Computed properties of YAl2In2N5 (I4mm)

YAl2In2N5 was modelled from YSc2In2N5 (I4mm; itself made from ScN by substitution) by replacing Sc by Al.

We optimised the atoms and lattice with plane-wave PBE in VASP, keeping the symmetry. For comparison we relaxed it with the machine-learned potential PET-MAD-S 1.6 and MS2 (VASP).

Computing times, on virtual CPUs of a shared server
Method | k-points | One run
PBE (VASP) | 9×9×9 | 4 min on 1 CPU
MS2 (VASP) | 9×9×9 | 3.5 min on 6 CPUs
PET-MAD-S 1.6 | n/a | under 1 s on 1 CPU
One run is the wall time to compute the 10-atom cell from scratch, at fixed geometry with those k-points, plus any analysis of its bands, orbitals and charges, which differs between methods.

A machine-learned potential finds that this structure, once disturbed, distorts and gains at least 319 meV per atom.

Band gap (eV): PBE gives 0.70, MS2 gives 0.97
Formation energy (eV/atom): PBE gives −0.454, PET-MAD-S 1.6 gives −0.707
Volume per atom (Å³): PBE gives 11.89, PET-MAD-S 1.6 gives 11.53, MS2 gives 11.58
Harmonic-mean electron mass (m_e): PBE gives 0.125

In PBE the gap is indirect; the valence edge is mainly N p; the conduction edge is mainly N s and In s.

At 0 K, PET-MAD-S 1.6 finds it unstable, with imaginary vibration at the zone centre (down to 271i cm⁻¹).

{"space_group": "I4mm (No. 107)", "abc_angstrom": [3.269, 3.269, 22.256], "angles": [90, 90, 90], "sites": [["N", "2a", 0, 0, 0.096], ["N", "2a", 0, 0, 0.6891], ["N", "2a", 0, 0, 0.3109], ["N", "2a", 0, 0, 0.9025], ["N", "2a", 0, 0, 0.4991], ["Al", "2a", 0, 0, 0.5957], ["Al", "2a", 0, 0, 0.4044], ["Y", "2a", 0, 0, 0.1972], ["In", "2a", 0, 0, 0.9997], ["In", "2a", 0, 0, 0.8054]]}

Y has 6 N at 2.25 to 2.53 Å; Al has 6 N at 2.08 to 2.31 Å; In has 6 N at 2.14 to 2.59 Å.